Relaxed structures: MgAg2Cd

One point defect at a time was put into MgAg2Cd: Mg vacancy; Ag vacancy; Mg-on-Cd antisite. The perfect cell has 32 atoms. Its lattice was held, and the atoms relaxed.

A neutral Mg vacancy in MgAg2Cd (Fm-3m), 32-atom cell, relaxed in PBEsol (VASP):
{"group": "Fm-3m", "cell": {"a": 13.176}, "sites": [["Ag", "32f", 0.1209, 0.1209, 0.3791], ["Ag", "32f", 0.1252, 0.1252, 0.1252], ["Cd", "8c", 0.25, 0.25, 0.25], ["Cd", "24e", 0, 0, 0.2493], ["Mg", "4a", 0, 0, 0], ["Mg", "24d", 0, 0.25, 0.25]]}

A neutral Ag vacancy in MgAg2Cd (Fm-3m), 32-atom cell, relaxed in PBEsol (VASP):
{"group": "F-43m", "cell": {"a": 13.176}, "sites": [["Ag", "4a", 0, 0, 0], ["Ag", "4b", 0, 0, 0.5], ["Ag", "4c", 0.25, 0.25, 0.25], ["Ag", "24f", 0, 0, 0.2497], ["Ag", "24g", 0.0028, 0.25, 0.25], ["Cd", "16e", 0.1244, 0.1244, 0.1244], ["Cd", "16e", 0.1281, 0.1281, 0.6281], ["Mg", "16e", 0.1242, 0.1242, 0.3758], ["Mg", "16e", 0.1302, 0.1302, 0.8698]]}

A neutral Mg-on-Cd antisite in MgAg2Cd (Fm-3m), 32-atom cell, relaxed in PBEsol (VASP):
{"group": "Fm-3m", "cell": {"a": 13.176}, "sites": [["Ag", "32f", 0.1235, 0.1235, 0.1235], ["Ag", "32f", 0.1251, 0.1251, 0.3749], ["Cd", "4b", 0, 0, 0.5], ["Cd", "24d", 0, 0.25, 0.25], ["Mg", "4a", 0, 0, 0], ["Mg", "8c", 0.25, 0.25, 0.25], ["Mg", "24e", 0, 0, 0.251]]}
